Relaxed structures: W4MoC5

In W4MoC5, every Mo atom was replaced by Ti or Nb. Each began in the structure of W4MoC5, and the atoms and the lattice relaxed within its symmetry.

W4MoC5 (Amm2), relaxed in PBEsol (our DFT code):
{"group": "Amm2", "cell": {"a": 2.824, "b": 14.487, "c": 5.018}, "sites": [["C", "2b", 0.5, 0, 0.9345], ["C", "4e", 0.5, 0.1003, 0.4327], ["C", "4e", 0.5, 0.1999, 0.9335], ["Mo", "2a", 0, 0, 0.6], ["W", "4d", 0, 0.0998, 0.1002], ["W", "4d", 0, 0.1999, 0.5997]]}

W4MoC5 (Amm2), relaxed in vdW-DF2 (VASP):
{"group": "Amm2", "cell": {"a": 2.895, "b": 14.903, "c": 5.162}, "sites": [["C", "2b", 0.5, 0, 0.9359], ["C", "4e", 0.5, 0.1007, 0.4323], ["C", "4e", 0.5, 0.1998, 0.9332], ["Mo", "2a", 0, 0, 0.6001], ["W", "4d", 0, 0.0998, 0.1004], ["W", "4d", 0, 0.1999, 0.5994]]}

W4MoC5 (Amm2), relaxed in LDA (VASP):
{"group": "Amm2", "cell": {"a": 2.815, "b": 14.438, "c": 5.002}, "sites": [["C", "2b", 0.5, 0, 0.9335], ["C", "4e", 0.5, 0.1, 0.4331], ["C", "4e", 0.5, 0.1999, 0.9335], ["Mo", "2a", 0, 0, 0.5999], ["W", "4d", 0, 0.0998, 0.1002], ["W", "4d", 0, 0.1998, 0.5998]]}

W4MoC5 (Amm2), relaxed in r2SCAN+SOC (our DFT code):
{"group": "Amm2", "cell": {"a": 2.832, "b": 14.558, "c": 5.042}, "sites": [["C", "2b", 0.5, 0, 0.9355], ["C", "4e", 0.5, 0.1006, 0.4324], ["C", "4e", 0.5, 0.1999, 0.9333], ["Mo", "2a", 0, 0, 0.6001], ["W", "4d", 0, 0.0999, 0.1003], ["W", "4d", 0, 0.1999, 0.5996]]}

W4MoC5 (Amm2), relaxed in HSE06 (our DFT code):
{"group": "Amm2", "cell": {"a": 2.822, "b": 14.49, "c": 5.016}, "sites": [["C", "2b", 0.5, 0, 0.9345], ["C", "4e", 0.5, 0.1003, 0.4328], ["C", "4e", 0.5, 0.1999, 0.9335], ["Mo", "2a", 0, 0, 0.6], ["W", "4d", 0, 0.0998, 0.1003], ["W", "4d", 0, 0.1998, 0.5996]]}

W4MoC5 (Amm2), relaxed in HSEsol (our DFT code):
{"group": "Amm2", "cell": {"a": 2.81, "b": 14.421, "c": 4.992}, "sites": [["C", "2b", 0.5, 0, 0.9343], ["C", "4e", 0.5, 0.1002, 0.4329], ["C", "4e", 0.5, 0.1999, 0.9335], ["Mo", "2a", 0, 0, 0.5999], ["W", "4d", 0, 0.0998, 0.1002], ["W", "4d", 0, 0.1998, 0.5996]]}

W4TiC5 (Amm2), relaxed in PBEsol (our DFT code):
{"group": "Amm2", "cell": {"a": 2.809, "b": 14.587, "c": 5.032}, "sites": [["C", "2b", 0.5, 0, 0.943], ["C", "4e", 0.5, 0.102, 0.4306], ["C", "4e", 0.5, 0.1997, 0.9322], ["Ti", "2a", 0, 0, 0.6005], ["W", "4d", 0, 0.1001, 0.1014], ["W", "4d", 0, 0.1998, 0.5973]]}

W4TiC5 (Amm2), relaxed in vdW-DF2 (VASP):
{"group": "Amm2", "cell": {"a": 2.878, "b": 15.013, "c": 5.181}, "sites": [["C", "2b", 0.5, 0, 0.9439], ["C", "4e", 0.5, 0.102, 0.4307], ["C", "4e", 0.5, 0.1996, 0.9317], ["Ti", "2a", 0, 0, 0.6008], ["W", "4d", 0, 0.1002, 0.1018], ["W", "4d", 0, 0.1999, 0.5967]]}

W4TiC5 (Amm2), relaxed in LDA (VASP):
{"group": "Amm2", "cell": {"a": 2.801, "b": 14.531, "c": 5.013}, "sites": [["C", "2b", 0.5, 0, 0.9418], ["C", "4e", 0.5, 0.1017, 0.431], ["C", "4e", 0.5, 0.1997, 0.9325], ["Ti", "2a", 0, 0, 0.6004], ["W", "4d", 0, 0.1, 0.1013], ["W", "4d", 0, 0.1997, 0.5975]]}

W4TiC5 (Amm2), relaxed in r2SCAN+SOC (our DFT code):
{"group": "Amm2", "cell": {"a": 2.815, "b": 14.675, "c": 5.062}, "sites": [["C", "2b", 0.5, 0, 0.9446], ["C", "4e", 0.5, 0.1022, 0.4305], ["C", "4e", 0.5, 0.1996, 0.9317], ["Ti", "2a", 0, 0, 0.6007], ["W", "4d", 0, 0.1004, 0.1017], ["W", "4d", 0, 0.2001, 0.5969]]}

W4TiC5 (Amm2), relaxed in HSE06 (our DFT code):
{"group": "Amm2", "cell": {"a": 2.806, "b": 14.621, "c": 5.036}, "sites": [["C", "2b", 0.5, 0, 0.9445], ["C", "4e", 0.5, 0.102, 0.4307], ["C", "4e", 0.5, 0.1997, 0.9317], ["Ti", "2a", 0, 0, 0.6003], ["W", "4d", 0, 0.1005, 0.1015], ["W", "4d", 0, 0.2001, 0.597]]}

W4TiC5 (Amm2), relaxed in HSEsol (our DFT code):
{"group": "Amm2", "cell": {"a": 2.794, "b": 14.544, "c": 5.009}, "sites": [["C", "2b", 0.5, 0, 0.9437], ["C", "4e", 0.5, 0.1018, 0.4309], ["C", "4e", 0.5, 0.1997, 0.9319], ["Ti", "2a", 0, 0, 0.6002], ["W", "4d", 0, 0.1004, 0.1015], ["W", "4d", 0, 0.2, 0.5971]]}

W4NbC5 (Amm2), relaxed in PBEsol (our DFT code):
{"group": "Amm2", "cell": {"a": 2.833, "b": 14.618, "c": 5.059}, "sites": [["C", "2b", 0.5, 0, 0.9443], ["C", "4e", 0.5, 0.1032, 0.4296], ["C", "4e", 0.5, 0.2, 0.9321], ["Nb", "2a", 0, 0, 0.601], ["W", "4d", 0, 0.1008, 0.101], ["W", "4d", 0, 0.2007, 0.598]]}

W4NbC5 (Amm2), relaxed in vdW-DF2 (VASP):
{"group": "Amm2", "cell": {"a": 2.903, "b": 15.038, "c": 5.205}, "sites": [["C", "2b", 0.5, 0, 0.9437], ["C", "4e", 0.5, 0.103, 0.4301], ["C", "4e", 0.5, 0.2, 0.9319], ["Nb", "2a", 0, 0, 0.6012], ["W", "4d", 0, 0.1007, 0.1012], ["W", "4d", 0, 0.2006, 0.5977]]}

W4NbC5 (Amm2), relaxed in LDA (VASP):
{"group": "Amm2", "cell": {"a": 2.827, "b": 14.582, "c": 5.046}, "sites": [["C", "2b", 0.5, 0, 0.9458], ["C", "4e", 0.5, 0.1036, 0.4291], ["C", "4e", 0.5, 0.2, 0.9319], ["Nb", "2a", 0, 0, 0.6011], ["W", "4d", 0, 0.1009, 0.101], ["W", "4d", 0, 0.2008, 0.5979]]}

W4NbC5 (Amm2), relaxed in r2SCAN+SOC (our DFT code):
{"group": "Amm2", "cell": {"a": 2.84, "b": 14.696, "c": 5.088}, "sites": [["C", "2b", 0.5, 0, 0.9449], ["C", "4e", 0.5, 0.1033, 0.4294], ["C", "4e", 0.5, 0.2, 0.9319], ["Nb", "2a", 0, 0, 0.6012], ["W", "4d", 0, 0.1009, 0.1012], ["W", "4d", 0, 0.2008, 0.5979]]}

W4NbC5 (Amm2), relaxed in HSE06 (our DFT code):
{"group": "Amm2", "cell": {"a": 2.83, "b": 14.629, "c": 5.064}, "sites": [["C", "2b", 0.5, 0, 0.9442], ["C", "4e", 0.5, 0.1031, 0.4296], ["C", "4e", 0.5, 0.2, 0.9321], ["Nb", "2a", 0, 0, 0.601], ["W", "4d", 0, 0.1008, 0.101], ["W", "4d", 0, 0.2006, 0.598]]}

W4NbC5 (Amm2), relaxed in HSEsol (our DFT code):
{"group": "Amm2", "cell": {"a": 2.819, "b": 14.559, "c": 5.039}, "sites": [["C", "2b", 0.5, 0, 0.9442], ["C", "4e", 0.5, 0.1031, 0.4296], ["C", "4e", 0.5, 0.2, 0.9322], ["Nb", "2a", 0, 0, 0.6009], ["W", "4d", 0, 0.1008, 0.1009], ["W", "4d", 0, 0.2006, 0.5981]]}
